Relaxed structures: Hf2SnSiO8

Biaxial strain was applied to Hf2SnSiO8 in the (100) plane. Positive strain is tensile. The atoms and the rest of the lattice relaxed, so that the only stress is the imposed one.

Hf2SnSiO8 (I-4m2), -2% biaxial strain in the (100) plane, relaxed in PBE (VASP):
{"group": "Imm2", "cell": {"a": 6.612, "b": 6.845, "c": 6.289}, "sites": [["Hf", "2a", 0, 0, 0.9891], ["Hf", "2b", 0, 0.5, 0.2521], ["O", "4c", 0.1824, 0, 0.6753], ["O", "4c", 0.195, 0.5, 0.5304], ["O", "4d", 0, 0.182, 0.3264], ["O", "4d", 0, 0.3033, 0.9717], ["Si", "2a", 0, 0, 0.4956], ["Sn", "2b", 0, 0.5, 0.7553]]}

Hf2SnSiO8 (I-4m2), -1% biaxial strain in the (100) plane, relaxed in PBE (VASP):
{"group": "Imm2", "cell": {"a": 6.68, "b": 6.797, "c": 6.353}, "sites": [["Hf", "2a", 0, 0, 0.9914], ["Hf", "2b", 0, 0.5, 0.2514], ["O", "4c", 0.1815, 0, 0.6756], ["O", "4c", 0.1952, 0.5, 0.53], ["O", "4d", 0, 0.1822, 0.3267], ["O", "4d", 0, 0.3044, 0.9713], ["Si", "2a", 0, 0, 0.4975], ["Sn", "2b", 0, 0.5, 0.7525]]}

Hf2SnSiO8 (I-4m2), +1% biaxial strain in the (100) plane, relaxed in PBE (VASP):
{"group": "Imm2", "cell": {"a": 6.683, "b": 6.815, "c": 6.481}, "sites": [["Hf", "2a", 0, 0, 0.9742], ["Hf", "2b", 0, 0.5, 0.2537], ["O", "4c", 0.1802, 0, 0.6764], ["O", "4c", 0.1965, 0.5, 0.531], ["O", "4d", 0, 0.1857, 0.3336], ["O", "4d", 0, 0.3056, 0.9713], ["Si", "2a", 0, 0, 0.4956], ["Sn", "2b", 0, 0.5, 0.7519]]}

Hf2SnSiO8 (I-4m2), +2% biaxial strain in the (100) plane, relaxed in PBE (VASP):
{"group": "Imm2", "cell": {"a": 6.633, "b": 6.882, "c": 6.545}, "sites": [["Hf", "2a", 0, 0, 0.965], ["Hf", "2b", 0, 0.5, 0.2557], ["O", "4c", 0.1808, 0, 0.6758], ["O", "4c", 0.1968, 0.5, 0.5316], ["O", "4d", 0, 0.187, 0.3378], ["O", "4d", 0, 0.3051, 0.9707], ["Si", "2a", 0, 0, 0.4937], ["Sn", "2b", 0, 0.5, 0.7537]]}

Hf2SnSiO8 (I-4m2), +2% biaxial strain in the (100) plane, other dimensions held, relaxed in PBE (VASP):
{"group": "Imm2", "cell": {"a": 6.747, "b": 6.882, "c": 6.545}, "sites": [["Hf", "2a", 0, 0, 0.9673], ["Hf", "2b", 0, 0.5, 0.2551], ["O", "4c", 0.179, 0, 0.6768], ["O", "4c", 0.1968, 0.5, 0.5307], ["O", "4d", 0, 0.1866, 0.3374], ["O", "4d", 0, 0.3059, 0.9707], ["Si", "2a", 0, 0, 0.4952], ["Sn", "2b", 0, 0.5, 0.7513]]}
